Relaxed structures: In2GaAsSb2

Hydrostatic pressure was applied to In2GaAsSb2. The atoms and the lattice relaxed at each pressure.

In2GaAsSb2 (P-4m2), relaxed in AM05 (VASP):
{"group": "P-4m2", "cell": {"a": 4.427, "c": 18.787}, "sites": [["As", "2e", 0, 0, 0.3299], ["Ga", "2g", 0, 0.5, 0.0801], ["In", "2g", 0, 0.5, 0.4094], ["In", "2g", 0, 0.5, 0.7493], ["Sb", "1a", 0, 0, 0], ["Sb", "1c", 0.5, 0.5, 0.5], ["Sb", "2f", 0.5, 0.5, 0.1593]]}

In2GaAsSb2 (P-4m2), relaxed in vdW-DF3-opt2 (Quantum ESPRESSO):
{"group": "P-4m2", "cell": {"a": 4.45, "c": 18.877}, "sites": [["As", "2e", 0, 0, 0.3298], ["Ga", "2g", 0, 0.5, 0.0799], ["In", "2g", 0, 0.5, 0.4094], ["In", "2g", 0, 0.5, 0.7496], ["Sb", "1a", 0, 0, 0], ["Sb", "1c", 0.5, 0.5, 0.5], ["Sb", "2f", 0.5, 0.5, 0.1591]]}

In2GaAsSb2 (P-4m2), relaxed in r2SCAN+SOC (our DFT code):
{"group": "P-4m2", "cell": {"a": 4.43, "c": 18.832}, "sites": [["As", "2e", 0, 0, 0.3299], ["Ga", "2g", 0, 0.5, 0.08], ["In", "2g", 0, 0.5, 0.4093], ["In", "2g", 0, 0.5, 0.7493], ["Sb", "1a", 0, 0, 0], ["Sb", "1c", 0.5, 0.5, 0.5], ["Sb", "2f", 0.5, 0.5, 0.1592]]}

In2GaAsSb2 (P-4m2), relaxed in HSE06 (our DFT code):
{"group": "P-4m2", "cell": {"a": 4.423, "c": 18.782}, "sites": [["As", "2e", 0, 0, 0.33], ["Ga", "2g", 0, 0.5, 0.0801], ["In", "2g", 0, 0.5, 0.4097], ["In", "2g", 0, 0.5, 0.7496], ["Sb", "1a", 0, 0, 0], ["Sb", "1c", 0.5, 0.5, 0.5], ["Sb", "2f", 0.5, 0.5, 0.1596]]}

In2GaAsSb2 (P-4m2), relaxed in HISS (our DFT code):
{"group": "P-4m2", "cell": {"a": 4.393, "c": 18.71}, "sites": [["As", "2e", 0, 0, 0.3301], ["Ga", "2g", 0, 0.5, 0.0801], ["In", "2g", 0, 0.5, 0.4096], ["In", "2g", 0, 0.5, 0.7493], ["Sb", "1a", 0, 0, 0], ["Sb", "1c", 0.5, 0.5, 0.5], ["Sb", "2f", 0.5, 0.5, 0.1596]]}

In2GaAsSb2 (P-4m2), relaxed in LDA (CP2K):
{"group": "P-4m2", "cell": {"a": 4.379, "c": 18.575}, "sites": [["As", "2e", 0, 0, 0.3298], ["Ga", "2g", 0, 0.5, 0.0799], ["In", "2g", 0, 0.5, 0.4095], ["In", "2g", 0, 0.5, 0.7496], ["Sb", "1a", 0, 0, 0], ["Sb", "1c", 0.5, 0.5, 0.5], ["Sb", "2f", 0.5, 0.5, 0.1591]]}

In2GaAsSb2 (P-4m2), at 2 GPa, relaxed in r2SCAN (our DFT code):
{"group": "P-4m2", "cell": {"a": 4.377, "c": 18.595}, "sites": [["As", "2e", 0, 0, 0.3297], ["Ga", "2g", 0, 0.5, 0.0798], ["In", "2g", 0, 0.5, 0.4091], ["In", "2g", 0, 0.5, 0.7495], ["Sb", "1a", 0, 0, 0], ["Sb", "1c", 0.5, 0.5, 0.5], ["Sb", "2f", 0.5, 0.5, 0.1589]]}

In2GaAsSb2 (P-4m2), at 2 GPa, relaxed in PBEsol (our DFT code):
{"group": "P-4m2", "cell": {"a": 4.359, "c": 18.503}, "sites": [["As", "2e", 0, 0, 0.3298], ["Ga", "2g", 0, 0.5, 0.0799], ["In", "2g", 0, 0.5, 0.4091], ["In", "2g", 0, 0.5, 0.7494], ["Sb", "1a", 0, 0, 0], ["Sb", "1c", 0.5, 0.5, 0.5], ["Sb", "2f", 0.5, 0.5, 0.159]]}

In2GaAsSb2 (P-4m2), at 2 GPa, relaxed in HSE06 (our DFT code):
{"group": "P-4m2", "cell": {"a": 4.373, "c": 18.63}, "sites": [["As", "2e", 0, 0, 0.33], ["Ga", "2g", 0, 0.5, 0.0801], ["In", "2g", 0, 0.5, 0.4094], ["In", "2g", 0, 0.5, 0.7493], ["Sb", "1a", 0, 0, 0], ["Sb", "1c", 0.5, 0.5, 0.5], ["Sb", "2f", 0.5, 0.5, 0.1594]]}

In2GaAsSb2 (P-4m2), at 2 GPa, relaxed in HISS (our DFT code):
{"group": "P-4m2", "cell": {"a": 4.345, "c": 18.529}, "sites": [["As", "2e", 0, 0, 0.33], ["Ga", "2g", 0, 0.5, 0.0801], ["In", "2g", 0, 0.5, 0.4094], ["In", "2g", 0, 0.5, 0.7492], ["Sb", "1a", 0, 0, 0], ["Sb", "1c", 0.5, 0.5, 0.5], ["Sb", "2f", 0.5, 0.5, 0.1594]]}

In2GaAsSb2 (P-4m2), at 2 GPa, relaxed in LDA (CP2K):
{"group": "P-4m2", "cell": {"a": 4.329, "c": 18.364}, "sites": [["As", "2e", 0, 0, 0.3297], ["Ga", "2g", 0, 0.5, 0.0798], ["In", "2g", 0, 0.5, 0.4093], ["In", "2g", 0, 0.5, 0.7497], ["Sb", "1a", 0, 0, 0], ["Sb", "1c", 0.5, 0.5, 0.5], ["Sb", "2f", 0.5, 0.5, 0.1589]]}

In2GaAsSb2 (P-4m2), at 4 GPa, relaxed in r2SCAN (our DFT code):
{"group": "P-4m2", "cell": {"a": 4.332, "c": 18.407}, "sites": [["As", "2e", 0, 0, 0.3296], ["Ga", "2g", 0, 0.5, 0.0797], ["In", "2g", 0, 0.5, 0.409], ["In", "2g", 0, 0.5, 0.7495], ["Sb", "1a", 0, 0, 0], ["Sb", "1c", 0.5, 0.5, 0.5], ["Sb", "2f", 0.5, 0.5, 0.1587]]}

In2GaAsSb2 (P-4m2), at 4 GPa, relaxed in PBEsol (our DFT code):
{"group": "P-4m2", "cell": {"a": 4.313, "c": 18.309}, "sites": [["As", "2e", 0, 0, 0.3297], ["Ga", "2g", 0, 0.5, 0.0798], ["In", "2g", 0, 0.5, 0.409], ["In", "2g", 0, 0.5, 0.7494], ["Sb", "1a", 0, 0, 0], ["Sb", "1c", 0.5, 0.5, 0.5], ["Sb", "2f", 0.5, 0.5, 0.1588]]}

In2GaAsSb2 (P-4m2), at 4 GPa, relaxed in HSE06 (our DFT code):
{"group": "P-4m2", "cell": {"a": 4.327, "c": 18.443}, "sites": [["As", "2e", 0, 0, 0.3299], ["Ga", "2g", 0, 0.5, 0.08], ["In", "2g", 0, 0.5, 0.4092], ["In", "2g", 0, 0.5, 0.7493], ["Sb", "1a", 0, 0, 0], ["Sb", "1c", 0.5, 0.5, 0.5], ["Sb", "2f", 0.5, 0.5, 0.1592]]}

In2GaAsSb2 (P-4m2), at 4 GPa, relaxed in HISS (our DFT code):
{"group": "P-4m2", "cell": {"a": 4.303, "c": 18.359}, "sites": [["As", "2e", 0, 0, 0.3299], ["Ga", "2g", 0, 0.5, 0.08], ["In", "2g", 0, 0.5, 0.4092], ["In", "2g", 0, 0.5, 0.7493], ["Sb", "1a", 0, 0, 0], ["Sb", "1c", 0.5, 0.5, 0.5], ["Sb", "2f", 0.5, 0.5, 0.1593]]}

In2GaAsSb2 (P-4m2), at 4 GPa, relaxed in LDA (CP2K):
{"group": "P-4m2", "cell": {"a": 4.286, "c": 18.184}, "sites": [["As", "2e", 0, 0, 0.3296], ["Ga", "2g", 0, 0.5, 0.0797], ["In", "2g", 0, 0.5, 0.4092], ["In", "2g", 0, 0.5, 0.7497], ["Sb", "1a", 0, 0, 0], ["Sb", "1c", 0.5, 0.5, 0.5], ["Sb", "2f", 0.5, 0.5, 0.1587]]}

In2GaAsSb2 (P-4m2), at 6 GPa, relaxed in r2SCAN (our DFT code):
{"group": "P-4m2", "cell": {"a": 4.292, "c": 18.245}, "sites": [["As", "2e", 0, 0, 0.3296], ["Ga", "2g", 0, 0.5, 0.0797], ["In", "2g", 0, 0.5, 0.4089], ["In", "2g", 0, 0.5, 0.7496], ["Sb", "1a", 0, 0, 0], ["Sb", "1c", 0.5, 0.5, 0.5], ["Sb", "2f", 0.5, 0.5, 0.1586]]}

In2GaAsSb2 (P-4m2), at 6 GPa, relaxed in PBEsol (our DFT code):
{"group": "P-4m2", "cell": {"a": 4.273, "c": 18.144}, "sites": [["As", "2e", 0, 0, 0.3296], ["Ga", "2g", 0, 0.5, 0.0797], ["In", "2g", 0, 0.5, 0.4088], ["In", "2g", 0, 0.5, 0.7494], ["Sb", "1a", 0, 0, 0], ["Sb", "1c", 0.5, 0.5, 0.5], ["Sb", "2f", 0.5, 0.5, 0.1587]]}

In2GaAsSb2 (P-4m2), at 6 GPa, relaxed in HSE06 (our DFT code):
{"group": "P-4m2", "cell": {"a": 4.288, "c": 18.281}, "sites": [["As", "2e", 0, 0, 0.3298], ["Ga", "2g", 0, 0.5, 0.0799], ["In", "2g", 0, 0.5, 0.4091], ["In", "2g", 0, 0.5, 0.7493], ["Sb", "1a", 0, 0, 0], ["Sb", "1c", 0.5, 0.5, 0.5], ["Sb", "2f", 0.5, 0.5, 0.1591]]}

In2GaAsSb2 (P-4m2), at 6 GPa, relaxed in HISS (our DFT code):
{"group": "P-4m2", "cell": {"a": 4.266, "c": 18.209}, "sites": [["As", "2e", 0, 0, 0.3299], ["Ga", "2g", 0, 0.5, 0.0799], ["In", "2g", 0, 0.5, 0.4091], ["In", "2g", 0, 0.5, 0.7493], ["Sb", "1a", 0, 0, 0], ["Sb", "1c", 0.5, 0.5, 0.5], ["Sb", "2f", 0.5, 0.5, 0.1591]]}

In2GaAsSb2 (P-4m2), at 6 GPa, relaxed in LDA (CP2K):
{"group": "P-4m2", "cell": {"a": 4.248, "c": 18.027}, "sites": [["As", "2e", 0, 0, 0.3296], ["Ga", "2g", 0, 0.5, 0.0796], ["In", "2g", 0, 0.5, 0.409], ["In", "2g", 0, 0.5, 0.7498], ["Sb", "1a", 0, 0, 0], ["Sb", "1c", 0.5, 0.5, 0.5], ["Sb", "2f", 0.5, 0.5, 0.1585]]}

In2GaAsSb2 (P-4m2), at 8 GPa, relaxed in r2SCAN (our DFT code):
{"group": "P-4m2", "cell": {"a": 4.256, "c": 18.102}, "sites": [["As", "2e", 0, 0, 0.3295], ["Ga", "2g", 0, 0.5, 0.0796], ["In", "2g", 0, 0.5, 0.4088], ["In", "2g", 0, 0.5, 0.7496], ["Sb", "1a", 0, 0, 0], ["Sb", "1c", 0.5, 0.5, 0.5], ["Sb", "2f", 0.5, 0.5, 0.1584]]}

In2GaAsSb2 (P-4m2), at 8 GPa, relaxed in PBEsol (our DFT code):
{"group": "P-4m2", "cell": {"a": 4.238, "c": 17.979}, "sites": [["As", "2e", 0, 0, 0.3295], ["Ga", "2g", 0, 0.5, 0.0796], ["In", "2g", 0, 0.5, 0.4088], ["In", "2g", 0, 0.5, 0.7495], ["Sb", "1a", 0, 0, 0], ["Sb", "1c", 0.5, 0.5, 0.5], ["Sb", "2f", 0.5, 0.5, 0.1585]]}

In2GaAsSb2 (P-4m2), at 8 GPa, relaxed in AM05 (VASP):
{"group": "P-4m2", "cell": {"a": 4.244, "c": 18.013}, "sites": [["As", "2e", 0, 0, 0.3296], ["Ga", "2g", 0, 0.5, 0.0797], ["In", "2g", 0, 0.5, 0.4089], ["In", "2g", 0, 0.5, 0.7495], ["Sb", "1a", 0, 0, 0], ["Sb", "1c", 0.5, 0.5, 0.5], ["Sb", "2f", 0.5, 0.5, 0.1586]]}

In2GaAsSb2 (P-4m2), at 8 GPa, relaxed in vdW-DF3-opt2 (Quantum ESPRESSO):
{"group": "P-4m2", "cell": {"a": 4.261, "c": 18.101}, "sites": [["As", "2e", 0, 0, 0.3294], ["Ga", "2g", 0, 0.5, 0.0795], ["In", "2g", 0, 0.5, 0.4089], ["In", "2g", 0, 0.5, 0.7498], ["Sb", "1a", 0, 0, 0], ["Sb", "1c", 0.5, 0.5, 0.5], ["Sb", "2f", 0.5, 0.5, 0.1583]]}

In2GaAsSb2 (P-4m2), at 8 GPa, relaxed in r2SCAN+SOC (our DFT code):
{"group": "P-4m2", "cell": {"a": 4.255, "c": 18.1}, "sites": [["As", "2e", 0, 0, 0.3295], ["Ga", "2g", 0, 0.5, 0.0796], ["In", "2g", 0, 0.5, 0.4088], ["In", "2g", 0, 0.5, 0.7495], ["Sb", "1a", 0, 0, 0], ["Sb", "1c", 0.5, 0.5, 0.5], ["Sb", "2f", 0.5, 0.5, 0.1585]]}

In2GaAsSb2 (P-4m2), at 8 GPa, relaxed in HSE06 (our DFT code):
{"group": "P-4m2", "cell": {"a": 4.252, "c": 18.138}, "sites": [["As", "2e", 0, 0, 0.3298], ["Ga", "2g", 0, 0.5, 0.0798], ["In", "2g", 0, 0.5, 0.409], ["In", "2g", 0, 0.5, 0.7493], ["Sb", "1a", 0, 0, 0], ["Sb", "1c", 0.5, 0.5, 0.5], ["Sb", "2f", 0.5, 0.5, 0.1589]]}

In2GaAsSb2 (P-4m2), at 8 GPa, relaxed in HISS (our DFT code):
{"group": "P-4m2", "cell": {"a": 4.233, "c": 18.077}, "sites": [["As", "2e", 0, 0, 0.3298], ["Ga", "2g", 0, 0.5, 0.0799], ["In", "2g", 0, 0.5, 0.409], ["In", "2g", 0, 0.5, 0.7493], ["Sb", "1a", 0, 0, 0], ["Sb", "1c", 0.5, 0.5, 0.5], ["Sb", "2f", 0.5, 0.5, 0.159]]}

In2GaAsSb2 (P-4m2), at 8 GPa, relaxed in LDA (CP2K):
{"group": "P-4m2", "cell": {"a": 4.214, "c": 17.876}, "sites": [["As", "2e", 0, 0, 0.3295], ["Ga", "2g", 0, 0.5, 0.0795], ["In", "2g", 0, 0.5, 0.409], ["In", "2g", 0, 0.5, 0.7499], ["Sb", "1a", 0, 0, 0], ["Sb", "1c", 0.5, 0.5, 0.5], ["Sb", "2f", 0.5, 0.5, 0.1584]]}
